Relaxed structures: HfVO4

In HfVO4, a fraction x of the V atoms was replaced by Ti. Every composition used one cell of 12 atoms with 2 of these sites, and the atoms and the lattice relaxed.

HfVO4 (I41md), spin-polarized, relaxed in PBEsol (GPAW):
{"group": "I4_1md", "cell": {"a": 6.628, "c": 6.089}, "sites": [["Hf", "4a", 0, 0, 0.2525], ["O", "8b", 0, 0.1927, 0.5157], ["O", "8b", 0, 0.2005, 0.9809], ["V", "4a", 0, 0, 0.7544]]}

HfVO4 (I41md), spin-polarized, relaxed in LDA (SIESTA):
{"group": "I4_1md", "cell": {"a": 6.537, "c": 6.024}, "sites": [["Hf", "4a", 0, 0, 0.2522], ["O", "8b", 0, 0.1927, 0.5159], ["O", "8b", 0, 0.2005, 0.9808], ["V", "4a", 0, 0, 0.7546]]}

Hf2TiVO8 (Imm2), spin-polarized, unstable to distortion according to a learned potential, relaxed in PBEsol (GPAW):
{"group": "Imm2", "cell": {"a": 6.654, "b": 6.662, "c": 6.129}, "sites": [["Hf", "2a", 0, 0, 0.5001], ["Hf", "2b", 0, 0.5, 0.7508], ["O", "4c", 0.193, 0, 0.2363], ["O", "4c", 0.1995, 0, 0.763], ["O", "4d", 0, 0.3039, 0.0177], ["O", "4d", 0, 0.3085, 0.4826], ["Ti", "2a", 0, 0, 0], ["V", "2b", 0, 0.5, 0.2499]]}

Hf2TiVO8 (Imm2), spin-polarized, unstable to distortion according to a learned potential, relaxed in LDA (SIESTA):
{"group": "Imm2", "cell": {"a": 6.566, "b": 6.573, "c": 6.071}, "sites": [["Hf", "2a", 0, 0, 0.4999], ["Hf", "2b", 0, 0.5, 0.7506], ["O", "4c", 0.1933, 0, 0.2372], ["O", "4c", 0.2, 0, 0.7624], ["O", "4d", 0, 0.304, 0.0181], ["O", "4d", 0, 0.3085, 0.4825], ["Ti", "2a", 0, 0, 0.9995], ["V", "2b", 0, 0.5, 0.2495]]}

HfTiO4 (I41md), relaxed in r2SCAN (VASP):
{"group": "I4_1md", "cell": {"a": 6.667, "c": 6.171}, "sites": [["Hf", "4a", 0, 0, 0.2498], ["O", "8b", 0, 0.1926, 0.5123], ["O", "8b", 0, 0.1964, 0.9882], ["Ti", "4a", 0, 0, 0.7491]]}
